Computed properties of Ag6InSb (I4/mmm)

Ag6InSb was derived from Au6InSb (I4/mmm) by replacing Au by Ag.

How was it computed?
PBEsol: plane-wave DFT (our DFT code), gave the structure
HSE06: hybrid DFT (our DFT code), relaxed for itself
SevenNet-0: machine-learned potential, relaxed for itself
r2SCAN: meta-GGA DFT (our DFT code), relaxed for itself

Computing times, on virtual CPUs of a shared AMD EPYC server
Method | k-points | One run
PBEsol (our DFT code) | 7×7×7 | 41 s on 1 CPU
r2SCAN (our DFT code) | 7×7×7 | 25 s on 1 CPU
OFR2 (VASP) | 7×7×7 | not given
HSE06 (our DFT code) | 6×6×6 | 46 s on 6 CPUs
HISS (our DFT code) | 6×6×6 | 45 s on 6 CPUs
SevenNet-0 | n/a | under 1 s on 1 CPU
One run is the wall time to compute the 8-atom cell from scratch, at fixed geometry with those k-points, plus any analysis of its bands, orbitals and charges, which differs between methods.

HSE06 tends to make a metal's bands too wide and its moments too large, so a GGA is often nearer to measurement. The density of states is a broadened average over interpolated bands, and can be 20% or more from the value at the Fermi level itself.

What does the calculation predict?
Formation energy (eV/atom): PBEsol gives 0.017, HSE06 gives 0.005, SevenNet-0 gives 0.028, r2SCAN gives 0.042
Volume per atom (Å³): PBEsol gives 18.53, HSE06 gives 19.56, SevenNet-0 gives 20.18, r2SCAN gives 19.30
Bulk modulus (GPa): PBEsol gives 96, HSE06 gives 75
Density of states at E_F (states/eV per atom): PBEsol gives 0.25, HSE06 gives 0.20, r2SCAN gives 0.25
Shear modulus (GPa): PBEsol gives 22, HSE06 gives 19
Debye temperature from elasticity (K): PBEsol gives 188, HSE06 gives 175
Highest phonon at Γ (cm⁻¹): PBEsol gives 143, SevenNet-0 gives 129, r2SCAN gives 134

It has no band gap in PBEsol. It has none in HSE06 or HISS either.

What is known of its stability?
At 0 K, PBEsol finds no imaginary vibration at the zone centre, though r2SCAN finds a vibration that is very soft or unstable.

Where are the atoms?
The crystal is tetragonal (I4/mmm). Its primitive cell in fractional coordinates:
a, b, c = 5.002, 5.002, 6.9 Å; α, β, γ = 111.25°, 111.25°, 90°
In 0 0 0
Sb 0.5 0.5 0
Ag 0.7531 0.7531 0.5062
Ag 0.2469 0.2469 0.4938
Ag 0.8689 0.3689 0.7379
Ag 0.1311 0.6311 0.2621
Ag 0.3689 0.8689 0.7379
Ag 0.6311 0.1311 0.2621